Relaxed structures: V3Au

In V3Au, one Au atom in 8 was replaced by Y or Lu. All runs used one cell of 32 atoms, in which the atoms and the lattice relaxed.

Y substituting for Au in V3Au (Pm-3n), 1 in 8, relaxed in r2SCAN:
{"group": "Im-3", "cell": {"a": 9.744}, "sites": [["Au", "6b", 0, 0, 0.5], ["Au", "8c", 0.25, 0.25, 0.25], ["V", "24g", 0, 0.1316, 0.2576], ["V", "24g", 0, 0.3766, 0.2511], ["Y", "2a", 0, 0, 0]]}

Y substituting for Au in V3Au (Pm-3n), 1 in 8, relaxed in PBEsol:
{"group": "Im-3", "cell": {"a": 9.675}, "sites": [["Au", "6b", 0, 0, 0.5], ["Au", "8c", 0.25, 0.25, 0.25], ["V", "24g", 0, 0.1305, 0.2571], ["V", "24g", 0, 0.3763, 0.251], ["Y", "2a", 0, 0, 0]]}

Y substituting for Au in V3Au (Pm-3n), 1 in 8, relaxed in r2SCAN+D3(BJ):
{"group": "Im-3", "cell": {"a": 9.682}, "sites": [["Au", "6b", 0, 0, 0.5], ["Au", "8c", 0.25, 0.25, 0.25], ["V", "24g", 0, 0.1311, 0.2568], ["V", "24g", 0, 0.3765, 0.2511], ["Y", "2a", 0, 0, 0]]}

Y substituting for Au in V3Au (Pm-3n), 1 in 8, relaxed in HSE06:
{"group": "Im-3", "cell": {"a": 9.719}, "sites": [["Au", "6b", 0, 0, 0.5], ["Au", "8c", 0.25, 0.25, 0.25], ["V", "24g", 0, 0.1345, 0.2592], ["V", "24g", 0, 0.3765, 0.2515], ["Y", "2a", 0, 0, 0]]}

Lu substituting for Au in V3Au (Pm-3n), 1 in 8, relaxed in r2SCAN:
{"group": "Im-3", "cell": {"a": 9.727}, "sites": [["Au", "6b", 0, 0, 0.5], ["Au", "8c", 0.25, 0.25, 0.25], ["Lu", "2a", 0, 0, 0], ["V", "24g", 0, 0.1304, 0.2541], ["V", "24g", 0, 0.3765, 0.2514]]}

Lu substituting for Au in V3Au (Pm-3n), 1 in 8, relaxed in PBEsol:
{"group": "Im-3", "cell": {"a": 9.661}, "sites": [["Au", "6b", 0, 0, 0.5], ["Au", "8c", 0.25, 0.25, 0.25], ["Lu", "2a", 0, 0, 0], ["V", "24g", 0, 0.1294, 0.2544], ["V", "24g", 0, 0.3761, 0.251]]}

Lu substituting for Au in V3Au (Pm-3n), 1 in 8, relaxed in r2SCAN+D3(BJ):
{"group": "Im-3", "cell": {"a": 9.667}, "sites": [["Au", "6b", 0, 0, 0.5], ["Au", "8c", 0.25, 0.25, 0.25], ["Lu", "2a", 0, 0, 0], ["V", "24g", 0, 0.13, 0.2537], ["V", "24g", 0, 0.3764, 0.2513]]}

Lu substituting for Au in V3Au (Pm-3n), 1 in 8, relaxed in HSE06:
{"group": "Im-3", "cell": {"a": 9.704}, "sites": [["Au", "6b", 0, 0, 0.5], ["Au", "8c", 0.25, 0.25, 0.25], ["Lu", "2a", 0, 0, 0], ["V", "24g", 0, 0.1337, 0.2546], ["V", "24g", 0, 0.3768, 0.252]]}
